Orthorhombic BaSr7Pb2Te10 from first principles

BaSr7Pb2Te10 was derived from Sr4PbS5 (I4/mmm) by replacing S by Te, then replacing 12.5% of the Sr by Ba in an ordered pattern.

Method
The geometry is from HSE06 (VASP, 520 eV cutoff) under symmetry constraints. Values from r2SCAN (VASP) follow a separate relaxation.

Computing times, on virtual CPUs of a shared Intel Xeon server
Method | k-points | One run
HSE06 (VASP) | 2×2×2 | not given
r2SCAN (VASP) | 3×3×3 | not given
TASK (GPAW) | 3×3×3 | 9.6 min on 8 CPUs
HSE12s (VASP) | 2×2×2 | not given
One run is the wall time to compute the 20-atom cell from scratch, at fixed geometry with those k-points, plus any analysis of its bands, orbitals and charges, which differs between methods. Semilocal runs correct the energies, forces and stresses of HSE06 (VASP) for a coarse k-mesh, and a single run's time leaves them out.

Spin-orbit coupling is left out of the properties listed below, though the crystal holds Pb and Te. The HSE06 k-mesh is coarse, which can put its gap about 0.1 eV off.

Structure
The crystal is orthorhombic (Amm2). Its primitive cell in extended XYZ format, in Å:
20
Lattice="4.7384 4.7384 0 4.7384 -4.7384 0 -2.3692 -2.3692 -16.7717" pbc="T T T"
Te 0 0 -16.763
Te 2.369 -2.369 -0.013
Te 2.369 2.369 -13.551
Te 2.369 -2.369 -13.452
Te 4.738 0 -3.294
Te 0 0 -3.328
Te 2.369 2.369 -6.617
Te 2.369 -2.369 -6.707
Te 4.738 0 -10.07
Te 0 0 -10.07
Ba 2.369 2.369 -10.075
Sr 2.369 -2.369 -10.07
Sr 4.738 0 -6.673
Sr 0 0 -6.68
Sr 2.369 2.369 -3.291
Sr 2.369 -2.369 -3.328
Sr 4.738 0 -13.475
Sr 0 0 -13.464
Pb 0 0 -0.019
Pb 4.738 0 -0.006

Stability
At 0 K, the machine-learned potential PET-MAD-S 1.6 finds a vibration that is very soft or unstable. Its HSE06 energy of mixing from Sr4PbTe5 and Ba4PbTe5 in the I4/mmm structure is +5 meV/atom.

Properties
Band gap (eV): HSE06 gives 1.94, r2SCAN gives 1.74
Formation energy (eV/atom): HSE06 gives −1.650, r2SCAN gives −1.735
Volume per atom (Å³): HSE06 gives 37.66, r2SCAN gives 37.88
Harmonic-mean electron mass (m_e): r2SCAN gives 0.199

In HSE06 the gap is direct in this ordered cell; the valence edge is mainly Te p and Pb s; the conduction edge is mainly Pb p.